Crystal record: In3Al2As4P (Imm2)

In3Al2As4P was modelled from In3Al2As5 (Imm2; itself made from InAs by substitution) by replacing 20% of the As by P in an ordered pattern.

Method
PBE: plane-wave DFT (VASP), gave the structure
SevenNet-0: machine-learned potential, relaxed for itself

Computing times, on virtual CPUs of a shared server
Method | k-points | One run
PBE (VASP) | 6×6×6 | 5.4 min on 1 CPU
SevenNet-0 | n/a | under 1 s on 1 CPU
One run is the wall time to compute the 10-atom cell from scratch, at fixed geometry with those k-points, plus any analysis of its bands, orbitals and charges, which differs between methods.

The formation energy's elemental references include orthorhombic P.

Structure
The crystal is orthorhombic (Imm2). Its primitive cell in POSCAR format:
In3Al2As4P
1.0
-4.2097 0 0
0 0 -5.9517
2.1048 -10.5288 -2.9759
Al P As In
2 1 4 3
Direct
0.2965 0.4592 0.5931
0.7035 0.0523 0.4069
0 0.9861 0
0.3949 0.5886 0.7898
0.7946 0.2279 0.5893
0.2054 0.8172 0.4107
0.6051 0.3783 0.2102
0.897 0.856 0.7939
0.103 0.6499 0.2061
0.5 0.2345 0

Al has 4 As at 2.48 to 2.52 Å.

Properties
Property | PBE | SevenNet-0
Band gap (eV) | 0.44 | n/a
Formation energy (eV/atom) | −0.329 | −0.335
Volume per atom (Å³) | 26.38 | 26.29
Bulk modulus (GPa) | n/a | 54
Harmonic-mean electron mass (m_e) | 0.038 | n/a
Harmonic-mean hole mass (m_e) | 0.10 | n/a

In PBE the gap is direct; the valence edge is mainly As p; the conduction edge is mainly As s and In s. The tight-binding model GFN1-xTB has no result, as it failed a test of convergence.

Stability
At 0 K, SevenNet-0 finds no imaginary vibration in a supercell of 80 atoms. Its PBE energy of mixing from In3Al2As5 and In3Al2P5 in the Imm2 structure is +7 meV/atom.